Computed properties of Fe7Pt8Co (Cmmm)

This crystal was derived from Fe7Pt8Ni (Cmmm; itself made from FePt by substitution) by replacing Ni by Co.

The geometry is from PBEsol (VASP, 500 eV cutoff) under symmetry constraints. Values from the machine-learned potential SevenNet-0 follow a separate relaxation.

Computing times, on virtual CPUs of a shared server
Method | k-points | One run
PBEsol (VASP) | 3×3×11 | 3.1 min on 8 CPUs
SevenNet-0 | n/a | under 1 s on 1 CPU
One run is the wall time to compute the 16-atom cell from scratch, at fixed geometry with those k-points, plus any analysis of its bands, orbitals and charges, which differs between methods.

The density of states is a broadened average over interpolated bands, and can be 20% or more from the value at the Fermi level itself. Bulk Fe7Pt8Co was computed with parallel spins. At its relaxed geometry under PBEsol, the lower of two antiparallel starts ends within 15 meV per magnetic atom, so the true order is left open.

Property | PBEsol | SevenNet-0
Formation energy (eV/atom) | −0.189 | −0.180
Spin moment per atom (μB) | 1.54 | n/a
Volume per atom (Å³) | 13.35 | 13.85
Bulk modulus (GPa) | n/a | 189
Density of states within 0.4 eV of E_F (states/eV per atom) | 0.83 | n/a

It has no band gap in PBEsol, and the states at the Fermi level are mainly Fe d and Pt d.

At 0 K, SevenNet-0 finds a vibration that is very soft or unstable.

data_Fe7Pt8Co
_symmetry_space_group_name_H-M 'Cmmm'
_symmetry_Int_Tables_number 65
_cell_length_a 10.741
_cell_length_b 14.85
_cell_length_c 2.678
_cell_angle_alpha 90
_cell_angle_beta 90
_cell_angle_gamma 90
loop_
_atom_site_label
_atom_site_fract_x
_atom_site_fract_y
_atom_site_fract_z
Fe1 0 0.2498 0
Fe2 0.25 0.25 0
Fe3 0.2501 0 0
Fe4 0 0 0
Co1 0 0.5 0
Pt1 0.125 0.1251 0.5
Pt2 0.3758 0.124 0.5